Relaxed structures: HAlO2

One point defect at a time was put into strained HAlO2: H vacancy; O vacancy (4-fold site). The perfect cell has 32 atoms. Its lattice was held, and the atoms relaxed.

HAlO2 (Cmc21), under +0.8% of biaxial strain in the (010) plane, relaxed in PBE+D3(BJ) (VASP):
{"group": "Cmc2_1", "cell": {"a": 2.898, "b": 11.851, "c": 3.75}, "sites": [["Al", "4a", 0, 0.3197, 0.7496], ["H", "4a", 0, 0.0176, 0.4428], ["O", "4a", 0, 0.0761, 0.2461], ["O", "4a", 0, 0.2918, 0.2502]]}

A neutral H vacancy in HAlO2 (Cmc21), under +0.8% of biaxial strain in the (010) plane, 32-atom cell, spin-polarized, relaxed in PBE+D3(BJ) (VASP):
31
Lattice="-3.7504 5.7966 0 3.7504 5.7966 0 -3.7504 1.4492 -5.9257" pbc="T T T"
H -2.102 4.349 -5.732
H -5.835 7.246 -5.729
H -2.087 7.247 -5.717
O -2.831 4.348 -5.031
O -2.825 7.239 -5.024
O -6.569 7.253 -5.032
O -2.898 10.143 -4.983
Al -2.811 2.904 -3.801
Al -2.814 5.791 -3.797
Al -2.8 8.687 -3.792
Al -2.797 11.601 -3.799
O -0.932 2.901 -3.459
O -4.685 5.794 -3.456
O -0.931 5.792 -3.465
O -0.934 8.697 -3.465
O -2.809 4.353 -2.481
O -2.806 7.244 -2.467
O 0.942 7.245 -2.484
O -2.806 10.14 -2.447
Al -0.944 1.445 -2.121
Al -0.943 4.347 -2.129
Al -0.928 7.254 -2.131
Al -0.929 10.141 -2.129
O -0.982 2.897 -0.917
O -0.943 5.802 -0.909
O 2.805 5.793 -0.899
O -0.917 8.694 -0.905
H -0.206 5.798 -0.212
H 3.542 5.796 -0.203
H -0.141 8.694 -0.235
H -0.339 2.899 -0.144

A neutral O vacancy (4-fold site) in HAlO2 (Cmc21), under +0.8% of biaxial strain in the (010) plane, 32-atom cell, relaxed in PBE+D3(BJ) (VASP):
31
Lattice="-3.7504 5.7966 0 3.7504 5.7966 0 -3.7504 1.4492 -5.9257" pbc="T T T"
H -2.092 4.348 -5.721
H -5.845 7.237 -5.709
H -2.096 7.248 -5.708
H -2.081 10.15 -5.718
O -2.826 4.348 -5.023
O -6.581 7.241 -5.018
O -2.829 7.249 -5.011
O -2.83 10.146 -5.033
Al -2.814 2.901 -3.786
Al -2.814 5.794 -3.783
Al -2.815 8.711 -3.779
Al -2.814 11.577 -3.777
O -0.93 2.896 -3.46
O -4.695 5.8 -3.461
O -0.93 5.799 -3.46
O -0.944 8.692 -3.462
O -2.813 4.347 -2.475
O -2.812 7.24 -2.458
O 0.939 7.253 -2.461
Al -0.907 4.348 -2.156
Al -0.976 10.144 -2.159
Al -0.938 1.449 -2.129
Al -0.939 7.245 -2.129
O -0.937 2.904 -0.906
O -0.937 5.791 -0.906
O 2.787 5.792 -0.905
O -0.964 8.698 -0.907
H -0.201 2.903 -0.209
H -0.207 5.793 -0.204
H 3.527 5.779 -0.213
H -0.219 8.711 -0.219
